ZnCP2 (C2/m)

This crystal was built from HgCN2 (P21/c) by replacing N by P, then replacing Hg by Zn.

The geometry is from r2SCAN+rVV10 (our DFT code, 500 eV cutoff) under symmetry constraints. Values from rVV10 (our DFT code) follow a separate relaxation.

Computing times, on virtual CPUs of a shared AMD EPYC server
Method | k-points | One run
r2SCAN+rVV10 (our DFT code) | 5×4×4 | 82 s on 1 CPU
rVV10 (our DFT code) | 5×4×4 | 35 s on 1 CPU
r2SCAN+rVV10 (our DFT code, second run) | 5×4×4 | 46 s on 1 CPU
v2-sregTM (VASP) | 5×4×4 | not given
HSE06 (our DFT code) | 3×3×2 | 60 s on 1 CPU
One run is the wall time to compute the 16-atom cell from scratch, at fixed geometry with those k-points, plus any analysis of its bands, orbitals and charges, which differs between methods.

An atom moved by 1.0 Å as the cell relaxed, so its bonds may not be those that it was built with. The cell's proportions changed by 35% as it relaxed. The formation energy's elemental references include diamond-cubic C and orthorhombic P. The density of states is a broadened average over interpolated bands, and can be 20% or more from the value at the Fermi level itself.

Formation energy (eV/atom): r2SCAN+rVV10 gives 0.529, rVV10 gives 0.481
Volume per atom (Å³): r2SCAN+rVV10 gives 17.99, rVV10 gives 19.14
Bulk modulus (GPa): rVV10 gives 46
Density of states within 0.4 eV of E_F (states/eV per atom): r2SCAN+rVV10 gives 0.35, rVV10 gives 0.38

It has no band gap in r2SCAN+rVV10, and the states at the Fermi level are mainly P p and C p. Local-orbital LDA in the program SIESTA has no result, as it relaxes the parent to another structure.

At 0 K, r2SCAN+rVV10 finds no imaginary vibration at the zone centre. In r2SCAN+rVV10 it is unstable against its elements.

The crystal is monoclinic (C2/m). Its 16-atom cell in extended XYZ format, in Å:
16
Lattice="6.0644 0 0.2398 0 7.5387 0 -2.576 0 6.1946" pbc="T T T"
C 2.388 0.942 1.669
C 1.1 6.596 4.766
C 2.388 4.712 1.669
C 1.1 2.827 4.766
P 0.911 0.942 0.971
P 2.578 6.596 5.463
P 3.866 4.712 2.366
P -0.377 2.827 4.069
P 0.911 4.712 0.971
P 2.578 2.827 5.463
P 3.866 0.942 2.366
P -0.377 6.596 4.069
Zn -1.932 4.712 4.646
Zn -0.644 2.827 1.549
Zn -1.932 0.942 4.646
Zn -0.644 6.596 1.549